Magnetic moments of Rb2MnHgF6 (I4/mmm)

The starting structure is Materials Project mp-1113488.

VASP relaxed the atoms and the lattice in PBE+U, with PBE PAW potentials (F, Mn_pv, Rb_sv, Hg), a 520 eV cutoff, Gaussian smearing of 0.05 eV, U = 3.9 eV on Mn d and 4×4×3 k-points along the computed cell's own vectors. r2SCAN was run once at that geometry, with no U, from the same starting spins. The spins are collinear and spin–orbit coupling is left out, so no moment has an orbital part. An atom's moment is the part within a sphere round it, so the atoms' moments needn't add up to the cell's. In a test, such moments on V to Ni lay typically 0.2 to 0.4 μB from measured ordered moments. In a test, a search of spin orders like the one below ended with antiparallel spins for three in four known antiferromagnets, and with parallel ones for seven in eight ferromagnets.

Computing times, on virtual CPUs of a shared server
Method | k-points | Work | Runs | Total CPU time
PBE+U (VASP) | 4×4×3 | 1 cell of 20 atoms, relaxed | 8 | 2.9 h
r2SCAN (VASP) | 4×4×3 | 1 cell of 20 atoms, fixed geometry | 1 | 67 min
A total includes any relaxation, mostly from another method's geometry, and further runs for band edges, spin states, other properties or references, whose cells and meshes can differ.

The relaxed crystal lies within 0.1 Å of the higher symmetry Fm-3m. In a test of crystals so near a higher symmetry, about one in twenty had stopped over 1 meV per atom short of its minimum. The PBE+U formation energy is against the pure elements, each relaxed by the same method but with no U on Mn. It includes the fitted corrections of Wang et al. (2021) that the Materials Project uses: −0.462 eV for each F and −1.668 eV for each Mn. In a test on known compounds, such values lay typically 0.05 eV per atom from measured enthalpies, and over 0.18 in one case of ten. It doesn't show whether the crystal is stable against other compounds.

Property | Method and value
Net spin moment of the 20-atom cell | PBE+U gives 0.00 μB, r2SCAN gives 0.00 μB
Formation energy | PBE+U gives −2.639 eV/atom
Volume | PBE+U gives 17.76 Å³ per atom

In PBE+U the state given has antiparallel spins that cancel, and a gap at the computed k-points. Its spins started with sizes of 5 μB on Mn. The cell was doubled to hold this order. The crystal was first relaxed from a start with parallel spins, and two other patterns of signs were then tried at that geometry. The lower lay 15 meV per atom of Mn below the first state, so it was relaxed in its turn and is the one given. The first had parallel spins, with a net moment of 10.00 μB for this cell. An order that wasn't tried may lie lower. The relaxation kept the symmetry of the atoms and their starting spins. Any distortions of under 0.02 Å were then averaged out. The crystal started in the space group Fm-3m and ended in I4/mmm. That change may belong to this one state at 0 K, and need not be seen in a sample.

The crystal is tetragonal (I4/mmm). Its 20-atom cell in JSON:
{"lattice_angstrom": [[0.0, 4.4638, 4.4638], [0.0, -4.4638, 4.4638], [8.912, 0.0, 0.0]], "species": ["F", "F", "F", "F", "F", "F", "F", "F", "F", "F", "F", "F", "Mn", "Mn", "Rb", "Rb", "Rb", "Rb", "Hg", "Hg"], "fractional": [[0.7376, 0.7376, 0.5], [0.0, 0.0, 0.7623], [0.2624, 0.2624, 0.5], [0.7376, 0.2624, 0.5], [0.2624, 0.7376, 0.5], [0.0, 0.0, 0.2377], [0.2376, 0.2376, 0.0], [0.5, 0.5, 0.2623], [0.7624, 0.7624, 0.0], [0.2376, 0.7624, 0.0], [0.7624, 0.2376, 0.0], [0.5, 0.5, 0.7377], [0.0, 0.0, 0.0], [0.5, 0.5, 0.5], [0.5, 0.0, 0.25], [0.5, 0.0, 0.75], [0.0, 0.5, 0.75], [0.0, 0.5, 0.25], [0.0, 0.0, 0.5], [0.5, 0.5, 0.0]]}

Spin moments in μB, in the same order of atoms:
PBE+U: −0.01 0.00 −0.01 −0.01 −0.01 0.00 0.01 0.00 0.01 0.01 0.01 0.00 4.62 −4.62 0.00 0.00 0.00 0.00 −0.02 0.02
r2SCAN: −0.02 0.01 −0.02 −0.02 −0.02 0.01 0.02 −0.01 0.02 0.02 0.02 −0.01 4.53 −4.53 0.00 0.00 0.00 0.00 −0.02 0.02